Relaxed structures: IrPt3

In IrPt3, every Ir atom was replaced by Co, Ni or Rh. Each began in the structure of IrPt3, and the atoms and the lattice relaxed within its symmetry.

IrPt3 (P4/nmm), relaxed in PBEsol (VASP):
{"group": "P4/nmm", "origin": 2, "cell": {"a": 2.745, "c": 15.697}, "sites": [["Ir", "2c", 0.25, 0.25, 0.9422], ["Pt", "2c", 0.25, 0.25, 0.1819], ["Pt", "2c", 0.25, 0.25, 0.4369], ["Pt", "2c", 0.25, 0.25, 0.6899]]}

NiPt3 (P4/nmm), spin-polarized, relaxed in PBEsol (VASP):
{"group": "P4/nmm", "origin": 2, "cell": {"a": 2.738, "c": 14.836}, "sites": [["Ni", "2c", 0.25, 0.25, 0.9517], ["Pt", "2c", 0.25, 0.25, 0.1634], ["Pt", "2c", 0.25, 0.25, 0.4331], ["Pt", "2c", 0.25, 0.25, 0.7011]]}

RhPt3 (P4/nmm), relaxed in PBEsol (VASP):
{"group": "P4/nmm", "origin": 2, "cell": {"a": 2.737, "c": 15.633}, "sites": [["Pt", "2c", 0.25, 0.25, 0.1803], ["Pt", "2c", 0.25, 0.25, 0.4364], ["Pt", "2c", 0.25, 0.25, 0.6913], ["Rh", "2c", 0.25, 0.25, 0.9426]]}

NiPt3 (P4/nmm), held on the lattice of IrPt3, spin-polarized, relaxed in PBEsol (VASP):
{"group": "P4/nmm", "origin": 2, "cell": {"a": 2.745, "c": 15.696}, "sites": [["Ni", "2c", 0.25, 0.25, 0.949], ["Pt", "2c", 0.25, 0.25, 0.1666], ["Pt", "2c", 0.25, 0.25, 0.4337], ["Pt", "2c", 0.25, 0.25, 0.6992]]}
